Relaxed structures: Hf2Sn2S3Se5

One point defect at a time was put into Hf2Sn2S3Se5: S vacancy (site 2 of 3); S vacancy (site 3 of 3); Se vacancy (site 4 of 5). The perfect cell has 24 atoms. Its lattice was held, and the atoms relaxed.

A neutral S vacancy (site 2 of 3) in Hf2Sn2S3Se5 (Pm), 24-atom cell, relaxed in r2SCAN+D3(BJ) (VASP):
23
Lattice="0 7.4537 0 -6.5247 3.7269 -0.0639 0.1194 -3.7269 12.2636" pbc="T T T"
Sn -0.014 3.768 0.112
Sn -0.014 7.413 0.112
Hf -3.216 1.863 0.151
S -1.112 1.863 1.53
S -4.254 3.774 1.465
S -4.254 7.407 1.465
Se -2.156 -0.008 4.518
Se -5.298 1.863 4.484
Se -2.156 3.735 4.518
Se -5.288 5.59 4.496
Sn -6.463 3.728 6.003
Sn -6.463 7.453 6.003
Hf -3.132 1.863 6.145
Hf -3.146 5.59 6.169
S -1.028 1.863 7.527
S -1.027 5.59 7.53
Se -4.277 3.72 7.672
Se -4.277 7.46 7.672
Se -5.466 1.863 10.624
Se -5.147 5.59 10.735
Se -2.125 0.038 10.782
Se -2.125 3.689 10.782
Hf -3.473 1.863 12.134

A neutral S vacancy (site 2 of 3) in Hf2Sn2S3Se5 (Pm), 24-atom cell, relaxed in PBE+D3(BJ) (VASP):
23
Lattice="0 7.3734 0 -6.5594 3.6867 -0.0513 0.0985 -3.6867 12.041" pbc="T T T"
Sn -0.015 3.754 0.119
Sn -0.015 7.306 0.119
Hf -3.222 1.843 0.164
S -4.272 3.728 1.498
S -4.272 7.332 1.498
S -1.123 1.843 1.552
Se -2.192 -0.009 4.385
Se -5.325 1.843 4.367
Se -2.192 3.695 4.385
Se -5.311 5.53 4.379
Sn 0.044 0.001 5.952
Hf -3.149 1.843 6.049
Sn 0.044 3.685 5.952
Hf -3.17 5.53 6.078
S -1.05 1.843 7.447
S -1.052 5.53 7.446
Se -4.309 3.679 7.596
Se -4.309 7.381 7.596
Se -5.521 1.843 10.391
Se -2.163 0.041 10.542
Se -2.163 3.646 10.542
Se -5.153 5.53 10.483
Hf -3.533 1.843 11.919

A neutral S vacancy (site 3 of 3) in Hf2Sn2S3Se5 (Pm), 24-atom cell, relaxed in r2SCAN+D3(BJ) (VASP):
23
Lattice="0 7.4537 0 -6.5247 3.7269 -0.0639 0.1194 -3.7269 12.2636" pbc="T T T"
Hf -3.256 5.59 0.149
Hf -3.271 1.863 0.171
S -1.092 1.863 1.459
S -4.365 3.735 1.452
S -1.089 5.59 1.457
S -4.365 7.446 1.452
Se -5.501 5.59 4.436
Se -5.196 1.863 4.524
Se -2.131 -0.047 4.561
Se -2.131 3.774 4.561
Hf -3.471 5.59 5.883
Hf -3.099 1.863 6.13
Sn -6.43 3.683 6.149
Sn -6.43 7.498 6.149
S -1.06 1.863 7.588
Se -4.139 3.771 7.688
Se -4.139 7.41 7.688
Se -2.149 -0.008 10.74
Se -5.256 1.863 10.685
Se -2.149 3.735 10.74
Se -5.249 5.59 10.695
Sn 0.067 0.001 12.225
Sn 0.067 3.726 12.225

A neutral S vacancy (site 3 of 3) in Hf2Sn2S3Se5 (Pm), 24-atom cell, relaxed in PBE+D3(BJ) (VASP):
23
Lattice="0 7.3734 0 -6.5594 3.6867 -0.0513 0.0985 -3.6867 12.041" pbc="T T T"
Hf -3.288 1.843 0.2
Hf -3.267 5.53 0.172
S -1.099 1.843 1.476
S -4.387 3.697 1.481
S -1.093 5.53 1.477
S -4.387 7.364 1.481
Se -5.549 5.53 4.32
Se -2.15 -0.051 4.437
Se -5.205 1.843 4.392
Se -2.15 3.738 4.437
Hf -3.519 5.53 5.778
Hf -3.117 1.843 6.021
Sn -6.472 3.622 6.072
Sn -6.472 7.438 6.072
S -1.094 1.843 7.51
Se -4.16 3.726 7.616
Se -4.16 7.334 7.616
Se -2.204 -0.009 10.495
Se -5.287 1.843 10.452
Se -2.204 3.696 10.495
Se -5.277 5.53 10.462
Sn 0.028 0.001 11.981
Sn 0.028 3.685 11.981

A neutral Se vacancy (site 4 of 5) in Hf2Sn2S3Se5 (Pm), 24-atom cell, spin-polarized, relaxed in r2SCAN+D3(BJ) (VASP):
23
Lattice="0 7.4537 0 -6.5247 3.7269 -0.0639 0.1194 -3.7269 12.2636" pbc="T T T"
Sn -0.011 3.727 0.007
Hf -3.221 1.868 0.173
Hf -3.221 5.586 0.173
S -4.325 7.454 1.448
S -1.062 1.851 1.502
S -4.336 3.727 1.459
S -1.062 5.602 1.502
Se -5.029 1.689 4.45
Se -5.029 5.764 4.45
Se -2.259 3.727 4.593
Sn 0.016 0 5.671
Sn 0.006 3.727 6.01
Hf -3.29 2.01 6.397
Hf -3.29 5.443 6.397
S -1.094 1.918 7.447
S -1.094 5.535 7.447
Se -4.636 3.727 7.714
Se -4.214 7.454 7.724
Se -5.23 1.858 10.725
Se -5.23 5.596 10.725
Se -2.097 0 10.764
Se -2.123 3.727 10.752
Sn 0.091 3.727 12.256

A neutral Se vacancy (site 4 of 5) in Hf2Sn2S3Se5 (Pm), 24-atom cell, spin-polarized, relaxed in PBE+D3(BJ) (VASP):
23
Lattice="0 7.3734 0 -6.5594 3.6867 -0.0513 0.0985 -3.6867 12.041" pbc="T T T"
Hf -3.219 1.849 0.185
Hf -3.219 5.524 0.185
S -1.064 1.831 1.528
S -4.35 3.687 1.476
S -1.064 5.543 1.528
S -4.329 7.373 1.463
Se -5.042 1.655 4.323
Se -5.042 5.718 4.323
Se -2.295 3.687 4.474
Sn 0.03 0 5.556
Sn -0.026 3.687 5.913
Hf -3.334 1.977 6.291
Hf -3.334 5.396 6.291
S -1.132 1.845 7.342
S -1.132 5.529 7.342
Se -4.67 3.687 7.642
Se -4.29 7.373 7.663
Se -2.137 0 10.51
Se -5.261 1.838 10.497
Se -2.168 3.687 10.495
Se -5.261 5.535 10.497
Sn 0.079 0 12.04
Sn 0.059 3.687 12.021
